Crystal record: TaTiIr6 (P-6m2)

TaTiIr6 was modelled from NbIr3 (P63/mmc) by making a 1 + 1 superlattice of Nb and Ta (0001) planes, then replacing Nb by Ti.

The geometry is from r2SCAN (VASP, 500 eV cutoff) under symmetry constraints. Values from PBEsol (GPAW) and the machine-learned potential MACE-MPA-0 follow a separate relaxation.

Computing times, on virtual CPUs of a shared Intel Xeon server
Method | k-points | One run
r2SCAN (VASP) | 8×8×8 | not given
r2SCAN (GPAW) | 8×8×8 | 2.6 min on 8 CPUs
PBEsol (GPAW) | 8×8×8 | 2.1 min on 4 CPUs
OFR2 (VASP) | 8×8×8 | not given
MACE-MPA-0 | n/a | under 1 s on 1 CPU
One run is the wall time to compute the 8-atom cell from scratch, at fixed geometry with those k-points, plus any analysis of its bands, orbitals and charges, which differs between methods.

The density of states is a broadened average over interpolated bands, and can be 20% or more from the value at the Fermi level itself.

The crystal is hexagonal (P-6m2). Its primitive cell in extended XYZ format, in Å:
8
Lattice="0 0 -4.4453 5.518 0 0 -2.759 -4.7787 0" pbc="T T T"
Ta 2.759 -1.593 -3.334
Ti 0 -3.186 -1.111
Ir 0 -1.582 -3.334
Ir 2.759 -3.211 -1.111
Ir 1.358 -0.784 -1.111
Ir 1.389 -3.988 -3.334
Ir -1.389 -3.988 -3.334
Ir 4.16 -0.784 -1.111

Method | Formation energy (eV/atom) | Volume per atom (Å³) | Bulk modulus (GPa) | Density of states at E_F (states/eV per atom)
r2SCAN | −0.734 | 14.65 | n/a | 0.57
PBEsol | −0.663 | 14.38 | n/a | 0.63
MACE-MPA-0 | −0.642 | 14.79 | 346 | n/a

It has no band gap in r2SCAN, and the states at the Fermi level are mainly Ir d.

At 0 K, MACE-MPA-0 finds no imaginary vibration in a supercell of 64 atoms.